Relaxed structures: MnAuSb

In MnAuSb, one Mn atom in 8 was replaced by Ti, Cr or Fe. All runs used one cell of 24 atoms, in which the atoms and the lattice relaxed.

Ti substituting for Mn in MnAuSb (F-43m), 1 in 8, spin-polarized, not the ground state, relaxed in PBEsol (VASP):
{"group": "F-43m", "cell": {"a": 12.683}, "sites": [["Au", "16e", 0.1246, 0.1246, 0.8754], ["Au", "16e", 0.1251, 0.1251, 0.3749], ["Mn", "4c", 0.25, 0.25, 0.25], ["Mn", "24f", 0, 0, 0.2513], ["Sb", "4a", 0, 0, 0], ["Sb", "4b", 0, 0, 0.5], ["Sb", "24g", 0.0005, 0.25, 0.75], ["Ti", "4d", 0.25, 0.25, 0.75]]}

Cr substituting for Mn in MnAuSb (F-43m), 1 in 8, spin-polarized, not the ground state, relaxed in PBEsol (VASP):
{"group": "F-43m", "cell": {"a": 12.687}, "sites": [["Au", "16e", 0.1232, 0.1232, 0.8768], ["Au", "16e", 0.1255, 0.1255, 0.3745], ["Cr", "4d", 0.25, 0.25, 0.75], ["Mn", "4c", 0.25, 0.25, 0.25], ["Mn", "24f", 0, 0, 0.2509], ["Sb", "4a", 0, 0, 0], ["Sb", "4b", 0, 0, 0.5], ["Sb", "24g", 0.0017, 0.25, 0.75]]}

Fe substituting for Mn in MnAuSb (F-43m), 1 in 8, spin-polarized, not the ground state, relaxed in PBEsol (VASP):
{"group": "F-43m", "cell": {"a": 12.66}, "sites": [["Au", "16e", 0.1242, 0.1242, 0.8758], ["Au", "16e", 0.1255, 0.1255, 0.3745], ["Fe", "4d", 0.25, 0.25, 0.75], ["Mn", "4c", 0.25, 0.25, 0.25], ["Mn", "24f", 0, 0, 0.2508], ["Sb", "4a", 0, 0, 0], ["Sb", "4b", 0, 0, 0.5], ["Sb", "24g", 0.0015, 0.25, 0.75]]}
